Relaxed structures: Hf4RuRh

In Hf4RuRh, a fraction x of the Rh atoms was replaced by Co. Every composition used one cell of 12 atoms with 2 of these sites, and the atoms and the lattice relaxed.

Hf4RuRh (P4/mmm), relaxed in PBEsol (GPAW):
{"group": "P4/mmm", "cell": {"a": 3.232, "c": 10.41}, "sites": [["Hf", "2g", 0, 0, 0.3442], ["Hf", "2h", 0.5, 0.5, 0.1531], ["Rh", "1d", 0.5, 0.5, 0.5], ["Ru", "1a", 0, 0, 0]]}

Hf8Ru2CoRh (I4/mmm), spin-polarized, relaxed in PBEsol (GPAW):
{"group": "I4/mmm", "cell": {"a": 4.549, "c": 20.746}, "sites": [["Co", "2b", 0, 0, 0.5], ["Hf", "4e", 0, 0, 0.1731], ["Hf", "4e", 0, 0, 0.3273], ["Hf", "8g", 0, 0.5, 0.0761], ["Rh", "2a", 0, 0, 0], ["Ru", "4d", 0, 0.5, 0.25]]}

Hf4RuCo (P4/mmm), spin-polarized, relaxed in r2SCAN (VASP):
{"group": "P4/mmm", "cell": {"a": 3.215, "c": 10.515}, "sites": [["Co", "1d", 0.5, 0.5, 0.5], ["Hf", "2g", 0, 0, 0.35], ["Hf", "2h", 0.5, 0.5, 0.1534], ["Ru", "1a", 0, 0, 0]]}

Hf4RuCo (P4/mmm), spin-polarized, relaxed in PBEsol (GPAW):
{"group": "P4/mmm", "cell": {"a": 3.195, "c": 10.335}, "sites": [["Co", "1d", 0.5, 0.5, 0.5], ["Hf", "2g", 0, 0, 0.3521], ["Hf", "2h", 0.5, 0.5, 0.1557], ["Ru", "1a", 0, 0, 0]]}
